Monoclinic Cu2NI from first principles

This crystal was derived from Cu2NCl (C2; itself made from CuO by substitution) by replacing Cl by I.

How was it computed?
We optimised the atoms and lattice with plane-wave PBEsol in VASP, keeping the symmetry. For comparison we relaxed it with the machine-learned potential PET-OMAD-S.

Computing times, on virtual CPUs of a shared server
Method | k-points | One run
PBEsol (VASP) | 11×11×6 | 3.3 min on 1 CPU
revTPSS (VASP) | 11×11×6 | 9.1 min on 4 CPUs
PET-OMAD-S | n/a | under 1 s on 1 CPU
One run is the wall time to compute the 4-atom cell from scratch, at fixed geometry with those k-points, plus any analysis of its bands, orbitals and charges, which differs between methods.

An atom moved by 0.9 Å as the cell relaxed, so its bonds may not be those that it was built with. The cell's proportions changed by 56% as it relaxed. The density of states is a broadened average over interpolated bands, and can be 20% or more from the value at the Fermi level itself. The formation energy's elemental references include the I2 molecule. The Fermi velocity is from interpolated bands, which at times puts it 10 to 20% too low.

Where are the atoms?
Monoclinic, C2 (No. 5), with a = 5.057 Å, b = 5.061 Å, c = 6.520 Å, β = 112.2°
N 2a (0, 0.441, 0)
I 2b (0, 0.178, 1/2)
Cu 4c (0.283, 0.691, 0.068)

What does the calculation predict?
Property | PBEsol | PET-OMAD-S
Formation energy (eV/atom) | 0.285 | 0.300
Volume per atom (Å³) | 19.30 | 19.30
Bulk modulus (GPa) | n/a | 76
Density of states at E_F (states/eV per atom) | 0.69 | n/a
Mean Fermi velocity (10⁵ m/s) | 3.4 | n/a

It has no band gap in PBEsol, and the states at the Fermi level are mainly I p and Cu d. In GPAW, PBEsol gives a formation energy of 0.328 eV/atom. Local-orbital optB88-vdW in the program SIESTA has no result, as it relaxes the parent to another structure.

What is known of its stability?
At 0 K, PET-OMAD-S finds a vibration that is very soft or unstable. In PBEsol it is unstable against its elements.